Relaxed structures: Sc3Pd2Ge4

In Sc3Pd2Ge4, one Ge atom in 12 (9-fold site) was replaced by Al or As. All runs used one cell of 27 atoms, in which the atoms and the lattice relaxed.

Sc3Pd2Ge4 (C2/m), relaxed in r2SCAN+D3(BJ):
{"group": "C2/m", "cell": {"a": 10.458, "b": 4.062, "c": 7.905, "beta": 109.69}, "sites": [["Ge", "4i", 0.0668, 0, 0.3918], ["Ge", "4i", 0.2034, 0.5, 0.059], ["Pd", "4i", 0.1903, 0.5, 0.3621], ["Sc", "2a", 0, 0, 0], ["Sc", "4i", 0.1288, 0.5, 0.6921]]}

Sc3Pd2Ge4 (C2/m), relaxed in HSE06:
{"group": "C2/m", "cell": {"a": 10.491, "b": 4.089, "c": 7.941, "beta": 109.27}, "sites": [["Ge", "4i", 0.0677, 0, 0.3927], ["Ge", "4i", 0.2038, 0.5, 0.0597], ["Pd", "4i", 0.1904, 0.5, 0.3623], ["Sc", "2a", 0, 0, 0], ["Sc", "4i", 0.1285, 0.5, 0.6921]]}

Sc3Pd2Ge4 (C2/m), relaxed in HISS:
{"group": "C2/m", "cell": {"a": 10.502, "b": 4.061, "c": 7.918, "beta": 109.08}, "sites": [["Ge", "4i", 0.0674, 0, 0.3938], ["Ge", "4i", 0.204, 0.5, 0.0592], ["Pd", "4i", 0.1909, 0.5, 0.3619], ["Sc", "2a", 0, 0, 0], ["Sc", "4i", 0.1279, 0.5, 0.6917]]}

Al substituting for Ge (9-fold site) in Sc3Pd2Ge4 (C2/m), 1 in 12, relaxed in r2SCAN:
27
Lattice="2.7034 0 -7.4784 5.2574 -6.1542 0.0154 -5.2574 -6.1542 -0.0154" pbc="T T T"
Sc 2.709 -8.197 -7.454
Sc 2.709 -4.111 -7.454
Ge -0.603 -8.197 -7.035
Ge 4.735 -6.154 -7.018
Ge -0.603 -4.111 -7.035
Sc 0.511 -10.231 -5.177
Sc 0.501 -6.154 -5.176
Sc 0.511 -2.078 -5.177
Pd -1.56 -8.224 -4.767
Pd 3.728 -6.154 -4.783
Pd -1.56 -4.084 -4.767
Ge 2.337 -8.187 -4.533
Al -2.765 -6.154 -4.518
Ge 2.337 -4.122 -4.533
Ge 5.662 -6.154 -3.003
Ge 0.328 -8.207 -2.928
Ge 0.328 -4.101 -2.928
Pd 4.242 -8.174 -2.697
Pd -1.005 -6.154 -2.678
Pd 4.242 -4.134 -2.697
Sc 2.177 -10.224 -2.294
Sc 2.192 -6.154 -2.295
Sc 2.177 -2.084 -2.294
Ge 3.273 -8.228 -0.437
Ge -2.007 -6.154 -0.444
Ge 3.273 -4.081 -0.437
Sc 5.236 -6.154 -0.125

Al substituting for Ge (9-fold site) in Sc3Pd2Ge4 (C2/m), 1 in 12, relaxed in PBEsol:
27
Lattice="2.7264 0 -7.422 5.179 -6.1641 -0.0292 -5.179 -6.1641 0.0292" pbc="T T T"
Sc 2.735 -8.203 -7.394
Sc 2.735 -4.125 -7.394
Ge -0.534 -8.208 -6.952
Ge 4.746 -6.164 -6.977
Ge -0.534 -4.12 -6.952
Sc 0.528 -10.243 -5.125
Sc 0.522 -6.164 -5.128
Sc 0.528 -2.085 -5.125
Pd 3.684 -6.164 -4.779
Pd -1.511 -8.241 -4.706
Pd -1.511 -4.087 -4.706
Ge 2.336 -8.201 -4.509
Al -2.7 -6.164 -4.48
Ge 2.336 -4.127 -4.509
Ge 5.6 -6.164 -3.015
Ge 0.351 -8.223 -2.883
Ge 0.351 -4.105 -2.883
Pd 4.221 -8.187 -2.697
Pd 4.221 -4.141 -2.697
Pd -0.942 -6.164 -2.634
Sc 2.179 -10.247 -2.288
Sc 2.193 -6.164 -2.289
Sc 2.179 -2.081 -2.288
Ge 3.228 -8.246 -0.461
Ge 3.228 -4.082 -0.461
Ge -1.982 -6.164 -0.43
Sc 5.16 -6.164 -0.177

Al substituting for Ge (9-fold site) in Sc3Pd2Ge4 (C2/m), 1 in 12, relaxed in r2SCAN+D3(BJ):
27
Lattice="2.7063 0 -7.4373 5.2166 -6.1292 -0.0015 -5.2166 -6.1292 0.0015" pbc="T T T"
Sc 2.712 -8.164 -7.413
Sc 2.712 -4.095 -7.413
Ge -0.574 -8.165 -6.992
Ge 4.734 -6.129 -6.985
Ge -0.574 -4.094 -6.992
Sc 0.517 -10.185 -5.14
Sc 0.505 -6.129 -5.145
Sc 0.517 -2.073 -5.14
Pd 3.708 -6.129 -4.773
Pd -1.541 -8.188 -4.741
Pd -1.541 -4.07 -4.741
Ge 2.327 -8.152 -4.514
Al -2.74 -6.129 -4.484
Ge 2.327 -4.107 -4.514
Ge 5.629 -6.129 -2.996
Ge 0.342 -8.173 -2.906
Ge 0.342 -4.086 -2.906
Pd 4.224 -8.144 -2.684
Pd 4.224 -4.115 -2.684
Pd -0.984 -6.129 -2.649
Sc 2.173 -10.183 -2.288
Sc 2.188 -6.129 -2.287
Sc 2.173 -2.076 -2.288
Ge 3.25 -8.195 -0.439
Ge -1.991 -6.129 -0.431
Ge 3.25 -4.063 -0.439
Sc 5.199 -6.129 -0.137

Al substituting for Ge (9-fold site) in Sc3Pd2Ge4 (C2/m), 1 in 12, relaxed in HSE06:
27
Lattice="2.6924 0 -7.4797 5.228 -6.182 0.0125 -5.228 -6.182 -0.0125" pbc="T T T"
Sc 2.696 -8.232 -7.452
Sc 2.696 -4.132 -7.452
Ge -0.594 -8.234 -7.037
Ge 4.725 -6.182 -7.02
Ge -0.594 -4.13 -7.037
Sc 0.501 -10.268 -5.17
Sc 0.5 -6.182 -5.178
Sc 0.501 -2.096 -5.17
Pd -1.56 -8.261 -4.776
Pd 3.708 -6.182 -4.796
Pd -1.56 -4.103 -4.776
Ge 2.326 -8.22 -4.532
Al -2.734 -6.182 -4.512
Ge 2.326 -4.144 -4.532
Ge 5.635 -6.182 -3.013
Ge 0.323 -8.244 -2.932
Ge 0.323 -4.12 -2.932
Pd 4.228 -8.207 -2.683
Pd -0.983 -6.182 -2.662
Pd 4.228 -4.157 -2.683
Sc 2.17 -10.264 -2.298
Sc 2.191 -6.182 -2.3
Sc 2.17 -2.1 -2.298
Ge 3.248 -8.268 -0.432
Ge -2.01 -6.182 -0.445
Ge 3.248 -4.096 -0.432
Sc 5.21 -6.182 -0.15

As substituting for Ge (9-fold site) in Sc3Pd2Ge4 (C2/m), 1 in 12, relaxed in r2SCAN:
27
Lattice="2.6966 0 -7.4571 5.2908 -6.1059 0.0326 -5.2908 -6.1059 -0.0326" pbc="T T T"
Sc -2.572 -6.106 -7.434
Ge -0.591 -8.14 -7.045
Ge 4.67 -6.106 -7.005
Ge -0.591 -4.072 -7.045
Sc 0.507 -10.162 -5.171
Sc 0.536 -6.106 -5.177
Sc 0.507 -2.05 -5.171
Pd -1.542 -8.124 -4.783
Pd -1.542 -4.088 -4.783
Pd 3.75 -6.106 -4.73
Ge 2.361 -8.146 -4.538
As -3.008 -6.106 -4.533
Ge 2.361 -4.066 -4.538
Ge 0.369 -8.139 -2.931
Ge 0.369 -4.072 -2.931
Ge 5.567 -6.106 -2.846
Pd 4.243 -8.166 -2.689
Pd -1.033 -6.106 -2.722
Pd 4.243 -4.046 -2.689
Sc 2.177 -10.185 -2.293
Sc 2.176 -6.106 -2.291
Sc 2.177 -2.026 -2.293
Ge -1.982 -6.106 -0.464
Ge 3.308 -8.129 -0.418
Ge 3.308 -4.083 -0.418
Sc -0.001 -8.15 -0.018
Sc -0.001 -4.062 -0.018

As substituting for Ge (9-fold site) in Sc3Pd2Ge4 (C2/m), 1 in 12, relaxed in PBEsol:
27
Lattice="2.7068 0 -7.4061 5.2011 -6.1195 -0.0072 -5.2011 -6.1195 0.0072" pbc="T T T"
Sc -2.474 -6.12 -7.334
Ge -0.52 -8.159 -6.967
Ge 4.643 -6.12 -6.969
Ge -0.52 -4.08 -6.967
Sc 0.526 -10.191 -5.129
Sc 0.55 -6.12 -5.135
Sc 0.526 -2.048 -5.129
Pd -1.506 -8.141 -4.732
Pd 3.704 -6.12 -4.714
Pd -1.506 -4.098 -4.732
Ge 2.354 -8.164 -4.527
As -2.918 -6.12 -4.469
Ge 2.354 -4.075 -4.527
Ge 0.385 -8.157 -2.899
Ge 0.385 -4.082 -2.899
Ge 5.5 -6.12 -2.84
Pd 4.211 -8.185 -2.692
Pd -0.981 -6.12 -2.69
Pd 4.211 -4.054 -2.692
Sc 2.172 -10.209 -2.283
Sc 2.17 -6.12 -2.284
Sc 2.172 -2.03 -2.283
Ge 3.248 -8.145 -0.446
Ge -1.944 -6.12 -0.446
Ge 3.248 -4.094 -0.446
Sc -0.002 -8.172 -0.019
Sc -0.002 -4.067 -0.019

As substituting for Ge (9-fold site) in Sc3Pd2Ge4 (C2/m), 1 in 12, relaxed in r2SCAN+D3(BJ):
27
Lattice="2.6906 0 -7.4195 5.2504 -6.0763 0.0221 -5.2504 -6.0763 -0.0221" pbc="T T T"
Sc -2.54 -6.076 -7.389
Ge -0.573 -8.101 -7.006
Ge 4.648 -6.076 -6.979
Ge -0.573 -4.052 -7.006
Sc 0.509 -10.114 -5.143
Sc 0.536 -6.076 -5.149
Sc 0.509 -2.038 -5.143
Pd -1.525 -8.085 -4.755
Pd -1.525 -4.068 -4.755
Pd 3.728 -6.076 -4.715
Ge 2.345 -8.106 -4.523
As -2.98 -6.076 -4.505
Ge 2.345 -4.046 -4.523
Ge 0.379 -8.1 -2.91
Ge 0.379 -4.053 -2.91
Ge 5.537 -6.076 -2.835
Pd 4.22 -8.127 -2.677
Pd -1.017 -6.076 -2.699
Pd 4.22 -4.026 -2.677
Sc 2.17 -10.137 -2.283
Sc 2.171 -6.076 -2.283
Sc 2.17 -2.016 -2.283
Ge -1.967 -6.076 -0.452
Ge 3.282 -8.09 -0.419
Ge 3.282 -4.062 -0.419
Sc -0.001 -8.11 -0.018
Sc -0.001 -4.043 -0.018

As substituting for Ge (9-fold site) in Sc3Pd2Ge4 (C2/m), 1 in 12, relaxed in HSE06:
27
Lattice="2.6733 0 -7.4586 5.2664 -6.1179 0.0404 -5.2664 -6.1179 -0.0404" pbc="T T T"
Sc -2.567 -6.118 -7.433
Ge -0.591 -8.158 -7.049
Ge 4.641 -6.118 -7.001
Ge -0.591 -4.078 -7.049
Sc 0.494 -10.183 -5.173
Sc 0.521 -6.118 -5.181
Sc 0.494 -2.053 -5.173
Pd -1.552 -8.136 -4.795
Pd -1.552 -4.1 -4.795
Pd 3.723 -6.118 -4.73
Ge 2.344 -8.161 -4.537
As -3.004 -6.118 -4.535
Ge 2.344 -4.075 -4.537
Ge 0.363 -8.155 -2.933
Ge 0.363 -4.081 -2.933
Ge 5.537 -6.118 -2.842
Pd 4.225 -8.182 -2.684
Pd -1.036 -6.118 -2.727
Pd 4.225 -4.054 -2.684
Sc 2.168 -10.203 -2.291
Sc 2.163 -6.118 -2.291
Sc 2.168 -2.033 -2.291
Ge -1.976 -6.118 -0.469
Ge 3.292 -8.142 -0.416
Ge 3.292 -4.094 -0.416
Sc 0 -8.167 -0.02
Sc 0 -4.068 -0.02

As substituting for Ge (9-fold site) in Sc3Pd2Ge4 (C2/m), 1 in 12, relaxed in HISS:
27
Lattice="2.6604 0 -7.4384 5.2774 -6.0708 0.0534 -5.2774 -6.0708 -0.0534" pbc="T T T"
Sc -2.589 -6.071 -7.431
Ge -0.608 -8.095 -7.042
Ge 4.639 -6.071 -6.981
Ge -0.608 -4.047 -7.042
Sc 0.486 -10.103 -5.159
Sc 0.516 -6.071 -5.168
Sc 0.486 -2.039 -5.159
Pd -1.558 -8.072 -4.791
Pd -1.558 -4.07 -4.791
Pd 3.726 -6.071 -4.714
Ge 2.331 -8.098 -4.515
As -3.03 -6.071 -4.531
Ge 2.331 -4.044 -4.515
Ge 0.363 -8.092 -2.932
Ge 0.363 -4.05 -2.932
Ge 5.545 -6.071 -2.834
Pd 4.219 -8.12 -2.667
Pd -1.052 -6.071 -2.721
Pd 4.219 -4.021 -2.667
Sc 2.161 -10.125 -2.283
Sc 2.159 -6.071 -2.283
Sc 2.161 -2.016 -2.283
Ge -1.986 -6.071 -0.47
Ge 3.298 -8.08 -0.402
Ge 3.298 -4.062 -0.402
Sc 0 -8.102 -0.02
Sc 0 -4.039 -0.02
